Crystal record: Ta2Pd5Ir5 (P2/c)

Ta2Pd5Ir5 was built from TaPt5 (C2/m) by replacing Pt by Ir, then making a 2 + 2 superlattice of Ir and Pd (010) planes.

r2SCAN: meta-GGA DFT (our DFT code), gave the structure
HSE06: hybrid DFT (our DFT code), relaxed for itself
PET-OMAD-S: machine-learned potential, relaxed for itself
OFR2: meta-GGA DFT (VASP), at the r2SCAN geometry

Computing times, on virtual CPUs of a shared AMD EPYC server
Method | k-points | One run
r2SCAN (our DFT code) | 6×4×4 | 4.5 min on 2 CPUs
OFR2 (VASP) | 6×4×4 | not given
HSE06 (our DFT code) | 6×4×4 | 94 s on 16 CPUs
HISS (our DFT code) | 6×4×4 | 1.7 min on 16 CPUs
PET-OMAD-S | n/a | under 1 s on 1 CPU
One run is the wall time to compute the 24-atom cell from scratch, at fixed geometry with those k-points, plus any analysis of its bands, orbitals and charges, which differs between methods.

HSE06 tends to make a metal's bands too wide and its moments too large, so a GGA is often nearer to measurement. OFR2 is an orbital-free form of r2SCAN, made for metals, which takes the density's Laplacian in place of the kinetic energy density. The density of states is a broadened average over interpolated bands, and can be 20% or more from the value at the Fermi level itself.

data_Ta2Pd5Ir5
_symmetry_space_group_name_H-M 'P2/c'
_symmetry_Int_Tables_number 13
_cell_length_a 5.539
_cell_length_b 7.749
_cell_length_c 8.8
_cell_angle_alpha 90
_cell_angle_beta 108.53
_cell_angle_gamma 90
loop_
_atom_site_label
_atom_site_fract_x
_atom_site_fract_y
_atom_site_fract_z
Ta1 0 0.3646 0.25
Ta2 0 0.1176 0.75
Pd1 0.5 0.3719 0.25
Ir1 0.5 0.1206 0.75
Pd2 0.1684 0.6276 0.0834
Ir2 0.1688 0.1174 0.0858
Pd3 0.3252 0.6245 0.411
Ir3 0.327 0.1204 0.412

Property | r2SCAN | HSE06 | PET-OMAD-S | OFR2
Formation energy (eV/atom) | −0.352 | −0.432 | −0.369 | n/a
Volume per atom (Å³) | 14.92 | 14.80 | 14.67 | n/a
Bulk modulus (GPa) | n/a | n/a | 256 | n/a
Density of states within 0.4 eV of E_F (states/eV per atom) | 0.68 | 0.50 | n/a | 0.74

It has no band gap in r2SCAN, and the states at the Fermi level are mainly Ir d and Pd d. It has none in HSE06 or HISS either.

At 0 K, PET-OMAD-S finds no imaginary vibration in a supercell of 48 atoms.